Orthorhombic CaZrO3 from first principles

This crystal was derived from SrRuO3 (Pnma) by replacing Ru by Ti, then replacing Sr by Ca, then replacing Ti by Zr.

How was it computed?
Structure relaxed by PBE in the program VASP. Relaxed separately: the machine-learned potential SevenNet-l3i5 and r2SCAN (VASP).

Computing times, on virtual CPUs of a shared server
Method | k-points | One run
PBE (VASP) | 7×7×7 | 3.4 min on 2 CPUs
r2SCAN (VASP) | 7×7×7 | 3 min on 8 CPUs
SevenNet-l3i5 | n/a | 1 s on 1 CPU
One run is the wall time to compute the 10-atom cell from scratch, at fixed geometry with those k-points, plus any analysis of its bands, orbitals and charges, which differs between methods.

Where are the atoms?
The crystal is orthorhombic (Imma). Its primitive cell in extended XYZ format, in Å:
10
Lattice="2.9001 -4.0405 2.8515 -2.9001 4.0405 2.8515 -2.9001 -4.0405 -2.8515" pbc="T T T"
O -1.45 0.523 1.426
O 1.45 -4.564 1.426
O -1.45 -4.564 1.426
O -1.45 -3.517 -1.426
O -2.9 -2.02 0.663
O 0 -2.02 2.189
Ca -2.9 2.02 2.704
Ca 0 -6.061 0.147
Zr -2.9 0 0
Zr 0 0 2.851

What does the calculation predict?
Band gap (eV): PBE gives 3.60, r2SCAN gives 4.19
Formation energy (eV/atom): PBE gives −3.305, SevenNet-l3i5 gives −3.226
Volume per atom (Å³): PBE gives 13.37, SevenNet-l3i5 gives 13.55, r2SCAN gives 13.15
Bulk modulus (GPa): SevenNet-l3i5 gives 153
Harmonic-mean electron mass (m_e): PBE gives 0.700
Harmonic-mean hole mass (m_e): PBE gives 1.01

In PBE the gap is direct; the valence edge is mainly O p; the conduction edge is mainly Zr d.

What has been measured?
A sample of this composition has been made, with a cell that fits Pnma (quoted by Alay-e-Abbas et al., 2017).

What is known of its stability?
At 0 K, SevenNet-l3i5 finds it unstable, with imaginary vibration in a supercell of 80 atoms (down to 111i cm⁻¹).